Relaxed structures: WMo2

Films of WMo2 with (10-10) faces were cut to different thicknesses. Each has the bulk's composition, and bare surfaces. Indices refer to the conventional cell of the ordered crystal (P-3m1). On the cubic axes of the simpler crystal in which Mo and W aren't told apart, (10-10) is of the type {211}. The in-plane lattice was held at the bulk's, and all atoms relaxed.

The (10-10) surface of WMo2 (P-3m1), 3.8 Å film, relaxed in PBEsol (VASP):
3
Lattice="4.4394 0 0 0 2.7181 0 0 0 15.5599" pbc="T T F"
Mo 0 0.99 6.676
W 2.22 0 7.78
Mo 0 1.728 8.883

The (10-10) surface of WMo2 (P-3m1), 7.7 Å film, relaxed in PBEsol (VASP):
6
Lattice="4.4394 0 0 0 2.7181 0 0 0 19.3997" pbc="T T F"
Mo 0 0.948 6.659
W 2.22 0.009 7.755
Mo 0 1.786 9.053
Mo 2.22 0.932 10.347
W 0 2.709 11.644
Mo 2.22 1.77 12.741

The (10-10) surface of WMo2 (P-3m1), 11.5 Å film, relaxed in PBEsol (VASP):
9
Lattice="4.4394 0 0 0 2.7181 0 0 0 23.2395" pbc="T T F"
Mo 0 0.96 6.658
W 2.22 0.013 7.764
Mo 0 1.775 9.04
Mo 2.22 0.884 10.32
W 0 0 11.62
Mo 2.22 1.834 12.919
Mo 0 0.943 14.2
W 2.22 2.705 15.476
Mo 0 1.758 16.582

The (10-10) surface of WMo2 (P-3m1), 15.4 Å film, relaxed in PBEsol (VASP):
12
Lattice="4.4394 0 0 0 2.7181 0 0 0 27.0793" pbc="T T F"
Mo 0 0.973 6.667
W 2.22 0.02 7.752
Mo 0 1.779 9.044
Mo 2.22 0.896 10.313
W 0 2.712 11.64
Mo 2.22 1.824 12.895
Mo 0 0.894 14.184
W 2.22 0.006 15.439
Mo 0 1.822 16.766
Mo 2.22 0.939 18.036
W 0 2.698 19.327
Mo 2.22 1.745 20.412
